Crystal record: Ge4Se3S (P-1)

Ge4Se3S was modelled from GeSe (Pnma) by replacing 25% of the Se by S in an ordered pattern, then rearranging the S and Se atoms into a pattern of space group P-1.

How was it computed?
We optimised the atoms and lattice with plane-wave rev-vdW-DF2 in VASP, keeping the symmetry. We then ran the hybrid PBE0@PBE (GPAW) and r2SCAN (VASP) on the result.

Computing times, on virtual CPUs of a shared server
Method | k-points | One run
rev-vdW-DF2 (VASP) | 5×5×3 | not given
r2SCAN (VASP) | 5×5×3 | not given
PBE0@PBE (GPAW) | 3×3×2 | 3 min on 4 CPUs
One run is the wall time to compute the 16-atom cell from scratch, at fixed geometry with those k-points, plus any analysis of its bands, orbitals and charges, which differs between methods.

The formation energy's elemental references include the S8 molecule.

Where are the atoms?
{"space_group": "P-1 (No. 2)", "abc_angstrom": [5.828, 5.83, 10.865], "angles": [89.79, 89.72, 82.32], "sites": [["Ge", "2i", 0.0718, 0.805, 0.1182], ["Ge", "2i", 0.5556, 0.3202, 0.1191], ["Ge", "2i", 0.0738, 0.3228, 0.3685], ["Ge", "2i", 0.4332, 0.1824, 0.6218], ["S", "2i", 0.1294, 0.3793, 0.1471], ["Se", "2i", 0.3791, 0.1306, 0.8564], ["Se", "2i", 0.625, 0.3707, 0.353], ["Se", "2i", 0.1205, 0.8746, 0.3513]]}

What does the calculation predict?
Property | Method and value
Band gap (eV) | rev-vdW-DF2 gives 0.79, PBE0@PBE gives 1.93, r2SCAN gives 0.99
Formation energy (eV/atom) | rev-vdW-DF2 gives −0.282
Volume per atom (Å³) | rev-vdW-DF2 gives 22.87
Harmonic-mean electron mass (m_e) | rev-vdW-DF2 gives 0.240, r2SCAN gives 0.239

In rev-vdW-DF2 the gap is indirect; the conduction edge is mainly Ge p. LDA in the program GPAW disagrees on the volume per atom, giving 20.70 Å³. Local-orbital LDA in the program CP2K disagrees on the volume per atom, giving 21.05 Å³.